Computed properties of Mo2AuSe4 (Fd-3m)

This crystal was built from Cr2AuSe4 (Fd-3m) by replacing Cr by Mo.

How was it computed?
The geometry is from r2SCAN (our DFT code, 500 eV cutoff) under symmetry constraints. Values from the hybrid HSE06 (our DFT code) and PBEsol (our DFT code) follow a separate relaxation.

Computing times, on virtual CPUs of a shared AMD EPYC server
Method | k-points | One run
r2SCAN (our DFT code) | 5×5×5 | 1.7 min on 1 CPU
PBEsol (our DFT code) | 5×5×5 | 60 s on 1 CPU
r2SCAN+SOC (VASP) | 5×5×5 | not given
r2SCAN+rVV10 (our DFT code) | 5×5×5 | 40 s on 2 CPUs
HSE03 (VASP) | 3×3×3 | not given
HSE06 (our DFT code) | 5×5×5 | 57 s on 16 CPUs
PBEsol+DMFT (w2dynamics) | 6×6×6 | not given
One run is the wall time to compute the 14-atom cell from scratch, at fixed geometry with those k-points, plus any analysis of its bands, orbitals and charges, which differs between methods. DMFT's k-points and times are for primitive cells, which can have fewer atoms, and one run covers its bands and all the iterations of its loop.

A machine-learned potential finds that this structure, once disturbed, distorts and gains at least 137 meV per atom. r2SCAN tends to overstate a metal's moments. HSE06 tends to make a metal's bands too wide and its moments too large, so a GGA is often nearer to measurement. Bulk Mo2AuSe4 was computed with parallel spins. At its relaxed geometry under PBEsol, the lower of two antiparallel starts ends about 15 meV per magnetic atom lower, so the moment, gap and stability given are not the ground state's. That test may not hold for r2SCAN, which finds much larger moments. A review of the runs doubts the spin moment per atom from PBEsol (CP2K), as the run may have ended in a false, metastable or unconverged electronic or spin state.

Where are the atoms?
{"space_group": "Fd-3m (No. 227, origin choice 1)", "abc_angstrom": [10.901, 10.901, 10.901], "angles": [90, 90, 90], "sites": [["Mo", "16d", 0.125, 0.125, 0.625], ["Se", "32e", 0.1146, 0.1146, 0.3854], ["Au", "8a", 0, 0, 0]]}

What does the calculation predict?
Method | Formation energy (eV/atom) | Spin moment per atom (μB) | Volume per atom (Å³) | Bulk modulus (GPa)
r2SCAN | −0.297 | 0.71 | 23.13 | 83
HSE06 | −0.307 | 0.71 | 23.05 | n/a
PBEsol | −0.084 | 0.47 | 21.64 | n/a

It has no band gap in r2SCAN, and the states at the Fermi level are mainly Se p and Mo d. It has none in HSE06 either. Local-orbital PBEsol in the program CP2K disagrees on the spin moment per atom, giving 0.00 μB. LDA in the program VASP disagrees on the spin moment per atom, giving 0.13 μB. Dynamical mean-field theory (PBEsol+DMFT in w2dynamics; U = 3.2 eV and J = 0.53 eV on Mo d; a static U of 3 eV on Se p) describes the paramagnet at 600 K. Such results depend on U and J, and some true Mott insulators stay metals. The paramagnet is a bad metal, in which d electrons of Mo scatter too strongly to form quasiparticles, so it has no mass enhancement. It has unscreened d moments of up to 2.1 μB.

What is known of its stability?
At 0 K, PBEsol finds it unstable in this magnetic order.